Relaxed structures: Ge3Si3N8

One point defect at a time was put into Ge3Si3N8: N vacancy (site 3 of 4); N vacancy (site 4 of 4). The perfect cell has 28 atoms. Its lattice was held, and the atoms relaxed.

A neutral N vacancy (site 3 of 4) in Ge3Si3N8 (C2), 28-atom cell, spin-polarized, relaxed in PBEsol (GPAW):
27
Lattice="4.6602 0 4.674 0 6.664 0 -4.7385 0 4.75" pbc="T T T"
Si -0.031 5.86 0.049
N -0.919 0.217 1.162
N -1.159 2.994 1.492
Ge 0.642 3.329 1.728
Ge 2.302 0.759 2.338
Ge -2.337 4.112 2.38
Ge -0.809 0.212 3.087
N 1.08 6.438 3.307
N 3.196 1.837 3.555
N 0.951 3.57 3.556
N -1.469 5.168 3.595
N 3.466 4.871 3.85
Si -2.988 1.549 4.089
Si 1.725 5.036 4.112
Si 0.054 2.6 4.716
Si 2.9 1.627 5.26
Si -1.821 4.972 5.266
N 1.173 1.554 5.596
N -3.549 4.864 5.586
N -3.219 1.823 5.797
N -0.929 3.56 5.847
N 1.425 5.162 5.821
N -1.252 6.442 6.033
Ge 0.544 0 6.434
Ge -0.663 3.34 7.691
N 1.153 3.03 8.005
N 0.739 0.165 8.284

A neutral N vacancy (site 4 of 4) in Ge3Si3N8 (C2), 28-atom cell, spin-polarized, relaxed in PBEsol (GPAW):
27
Lattice="4.6602 0 4.674 0 6.664 0 -4.7385 0 4.75" pbc="T T T"
N -0.944 0.219 1.126
N -1.13 3.076 1.422
Ge 0.709 3.412 1.841
Ge 2.315 0.749 2.327
Ge -2.343 4.081 2.363
Ge -0.63 0.03 2.96
N 1.148 6.341 3.301
N 3.112 1.887 3.558
N -1.401 5.119 3.584
N 3.443 4.866 3.836
N -1.202 1.561 3.896
Si 1.697 4.9 4.124
Si -2.964 1.66 4.179
Si 4.635 5.893 4.658
Si -0.036 2.584 4.775
Si 2.899 1.683 5.272
Si -1.828 4.999 5.274
N 1.156 1.553 5.546
N -3.557 4.904 5.488
N 1.412 5.154 5.825
N -3.305 1.812 5.864
N -1.015 3.551 5.865
N -1.227 6.391 6.117
Ge 0.564 0.016 6.443
Ge -0.685 3.356 7.691
N 1.117 3.051 7.991
N 0.825 0.234 8.278
